Relaxed structures: TiSnSe4

In TiSnSe4, one Sn atom in 4 was replaced by Sb or Bi. All runs used one cell of 24 atoms, in which the atoms and the lattice relaxed.

Sb substituting for Sn in TiSnSe4 (P3m1), 1 in 4, relaxed in PBE+D3(BJ) (VASP):
{"group": "P3m1", "cell": {"a": 7.359, "c": 12.062}, "sites": [["Sb", "1a", 0, 0, 0.3767], ["Se", "1a", 0, 0, 0.7507], ["Se", "1b", "1/3", "2/3", 0.5136], ["Se", "1b", "1/3", "2/3", 0.9948], ["Se", "1c", "2/3", "1/3", 0.2415], ["Se", "3d", 0.1692, 0.3384, 0.2388], ["Se", "3d", 0.3331, 0.1665, 0.9954], ["Se", "3d", 0.338, 0.169, 0.5156], ["Se", "3d", 0.5002, 0.0003, 0.7505], ["Sn", "3d", 0.0001, 0.5, 0.3772], ["Ti", "1c", "2/3", "1/3", 0.8736], ["Ti", "3d", 0.1668, 0.3337, 0.8722]]}

Bi substituting for Sn in TiSnSe4 (P3m1), 1 in 4, relaxed in PBE+D3(BJ) (VASP):
{"group": "P3m1", "cell": {"a": 7.414, "c": 11.988}, "sites": [["Bi", "1a", 0, 0, 0.3769], ["Se", "1a", 0, 0, 0.7497], ["Se", "1b", "1/3", "2/3", 0.5146], ["Se", "1b", "1/3", "2/3", 0.9925], ["Se", "1c", "2/3", "1/3", 0.2411], ["Se", "3d", 0.1742, 0.3485, 0.2363], ["Se", "3d", 0.3322, 0.1661, 0.995], ["Se", "3d", 0.3483, 0.1741, 0.5189], ["Se", "3d", 0.5005, 0.001, 0.7512], ["Sn", "3d", 0.0001, 0.5, 0.3775], ["Ti", "1c", "2/3", "1/3", 0.8731], ["Ti", "3d", 0.1664, 0.3329, 0.8719]]}
